Relaxed structures: In5AlSb6

In In5AlSb6, every In atom was replaced by Sc, Ga or Y. Each began in the structure of In5AlSb6, and the atoms and the lattice relaxed within its symmetry.

Sc5AlSb6 (R3), relaxed in PBEsol:
{"group": "R3", "cell": {"a": 8.425, "c": 17.554}, "sites": [["Al", "3a", 0, 0, 0.8413], ["Sb", "3a", 0, 0, 0.3147], ["Sb", "3a", 0, 0, 0.6424], ["Sb", "3a", 0, 0, 0.9926], ["Sb", "9b", 0.0002, 0.6906, 0.807], ["Sc", "3a", 0, 0, 0.1527], ["Sc", "3a", 0, 0, 0.4786], ["Sc", "9b", 0.0018, 0.6709, 0.6389]]}

Ga5AlSb6 (R3), relaxed in r2SCAN:
{"group": "R3", "cell": {"a": 7.494, "c": 21.415}, "sites": [["Al", "3a", 0, 0, 0.1658], ["Ga", "3a", 0, 0, 0.4988], ["Ga", "3a", 0, 0, 0.8326], ["Ga", "9b", 0.0003, 0.6673, 0.6656], ["Sb", "3a", 0, 0, 0.0407], ["Sb", "3a", 0, 0, 0.3742], ["Sb", "3a", 0, 0, 0.708], ["Sb", "9b", 0.0004, 0.6654, 0.2078]]}

Y5AlSb6 (R3), relaxed in PBEsol:
{"group": "R3", "cell": {"a": 8.816, "c": 18.413}, "sites": [["Al", "3a", 0, 0, 0.8416], ["Sb", "3a", 0, 0, 0.3133], ["Sb", "3a", 0, 0, 0.6418], ["Sb", "3a", 0, 0, 0.9882], ["Sb", "9b", 0.001, 0.7005, 0.8085], ["Y", "3a", 0, 0, 0.1491], ["Y", "3a", 0, 0, 0.4779], ["Y", "9b", 0.0018, 0.6718, 0.6409]]}

Y5AlSb6 (R3), held on the lattice of In5AlSb6, relaxed in r2SCAN:
{"group": "R3", "cell": {"a": 7.922, "c": 22.607}, "sites": [["Al", "3a", 0, 0, 0.1694], ["Sb", "3a", 0, 0, 0.0549], ["Sb", "3a", 0, 0, 0.4025], ["Sb", "3a", 0, 0, 0.6708], ["Sb", "9b", 0.0472, 0.7138, 0.8701], ["Y", "3a", 0, 0, 0.5329], ["Y", "3a", 0, 0, 0.8032], ["Y", "9b", 0.0431, 0.6977, 0.9987]]}

Y5AlSb6 (R3), held on the lattice of In5AlSb6, relaxed in PBEsol:
{"group": "R3", "cell": {"a": 7.882, "c": 22.489}, "sites": [["Al", "3a", 0, 0, 0.1726], ["Sb", "3a", 0, 0, 0.057], ["Sb", "3a", 0, 0, 0.4029], ["Sb", "3a", 0, 0, 0.6683], ["Sb", "9b", 0.0066, 0.6223, 0.5368], ["Y", "3a", 0, 0, 0.5328], ["Y", "3a", 0, 0, 0.8], ["Y", "9b", 0.0441, 0.6999, 0.9987]]}
